Relaxed structures: SnSi4Ge5

One point defect at a time was put into SnSi4Ge5: Si vacancy (site 1 of 4); Ge vacancy (site 4 of 5). The perfect cell has 30 atoms. Its lattice was held, and the atoms relaxed.

A neutral Si vacancy (site 1 of 4) in SnSi4Ge5 (R3m), 30-atom cell, relaxed in PBEsol (VASP):
29
Lattice="-5.9856 -3.4558 0 5.9856 -3.4558 0 1.9952 1.1519 16.3665" pbc="T T T"
Ge -0.003 -0.002 1.885
Ge -1.997 -3.458 2.317
Ge 1.993 -3.456 2.317
Si -0.001 -4.668 2.988
Si -1.948 -1.124 2.988
Si 1.942 -1.123 2.988
Ge 0.003 -4.647 5.394
Ge -1.969 -1.137 5.392
Ge 1.962 -1.13 5.394
Sn -0.001 -2.323 6.549
Sn 3.973 -2.295 6.549
Sn -3.974 -2.294 6.565
Ge -3.983 -2.3 9.247
Ge 0.001 -2.31 9.222
Ge 3.985 -2.3 9.222
Si -1.986 -3.46 10.03
Si 1.996 -3.445 10.03
Si -0.008 -0.004 10.013
Ge -1.988 -3.459 12.464
Ge 1.995 -3.448 12.464
Ge -0.004 -0.003 12.452
Si 0.028 -4.625 13.276
Si -2.019 -1.166 13.273
Si 1.995 -1.119 13.276
Ge 0.158 -4.701 15.713
Ge -2.146 -1.239 15.709
Ge 1.993 -0.968 15.713
Si 0.002 -2.306 16.289
Si 3.99 -2.301 16.289

A neutral Ge vacancy (site 4 of 5) in SnSi4Ge5 (R3m), 30-atom cell, relaxed in PBEsol (VASP):
29
Lattice="-5.9856 -3.4558 0 5.9856 -3.4558 0 1.9952 1.1519 16.3665" pbc="T T T"
Ge -1.995 -3.465 2.239
Ge 1.988 -3.451 2.239
Ge 0.008 0.005 2.251
Si -2.001 -1.155 3.033
Si 0 -4.6 3.058
Si 2.002 -1.155 3.058
Ge -1.965 -1.134 5.439
Ge 0.003 -4.629 5.462
Ge 1.978 -1.139 5.462
Sn -3.976 -2.296 6.663
Sn 0.001 -2.299 6.675
Sn 3.995 -2.306 6.675
Ge -4.217 -2.435 9.333
Ge 4.234 -2.435 9.354
Ge 0.008 -2.027 9.354
Si -1.991 -3.45 9.827
Si 2.002 -3.455 9.827
Si -0.014 -0.008 12.043
Ge -2.003 -3.46 12.229
Ge 1.988 -3.461 12.229
Si -0.008 -4.676 12.939
Si -1.951 -1.126 12.946
Si 1.932 -1.125 12.939
Ge -0.003 -4.637 15.38
Ge -1.977 -1.141 15.384
Ge 1.968 -1.139 15.38
Si -3.984 -2.3 16.18
Si -0.003 -2.317 16.174
Si 3.978 -2.3 16.174
